Tetragonal TaNbAu8Ag2 from first principles

TaNbAu8Ag2 was derived from NbAu4Ag (P4/mmm) by making a 1 + 1 superlattice of Nb and Ta (001) planes.

Structure relaxed by r2SCAN in the program VASP. Also run on that structure: the hybrid HSE06 (VASP). Relaxed separately: PBEsol (VASP) and the machine-learned potential PET-MAD-S 1.6.

Computing times, on virtual CPUs of a shared AMD EPYC server
Method | k-points | One run
r2SCAN (VASP) | 10×10×1 | not given
r2SCAN (GPAW) | 10×10×1 | 2.9 min on 8 CPUs
PBEsol (VASP) | 10×10×1 | not given
TPSS (VASP) | 10×10×1 | not given
HSE06 (VASP) | 10×10×1 | not given
PET-MAD-S 1.6 | n/a | under 1 s on 1 CPU
One run is the wall time to compute the 12-atom cell from scratch, at fixed geometry with those k-points, plus any analysis of its bands, orbitals and charges, which differs between methods. HSE06 (VASP) takes its exact exchange from every second k-point along each axis.

HSE06 tends to make a metal's bands too wide and its moments too large, so a GGA is often nearer to measurement. The density of states is a broadened average over interpolated bands, and can be 20% or more from the value at the Fermi level itself.

The crystal is tetragonal, P4/mmm (No. 123), with a = 2.916 Å, c = 24.652 Å. Its sites are Ta 1a (0, 0, 0); Nb 1b (0, 0, 1/2); Ag 2h (1/2, 1/2, 0.2498); Au 2g (0, 0, 0.1670), 2g (0, 0, 0.3325), 2h (1/2, 1/2, 0.0806), 2h (1/2, 1/2, 0.4187).

Formation energy (eV/atom): r2SCAN gives −0.085, PBEsol gives −0.090, PET-MAD-S 1.6 gives −0.086
Volume per atom (Å³): r2SCAN gives 17.47, PBEsol gives 16.91, PET-MAD-S 1.6 gives 17.68
Bulk modulus (GPa): PET-MAD-S 1.6 gives 127
Density of states within 0.4 eV of E_F (states/eV per atom): r2SCAN gives 0.45, HSE06 gives 0.37, PBEsol gives 0.46

It has no band gap in r2SCAN. It has none in HSE06 either. GAM in the program VASP disagrees on the formation energy, giving 0.044 eV/atom.

At 0 K, PET-MAD-S 1.6 finds no imaginary vibration in a supercell of 48 atoms.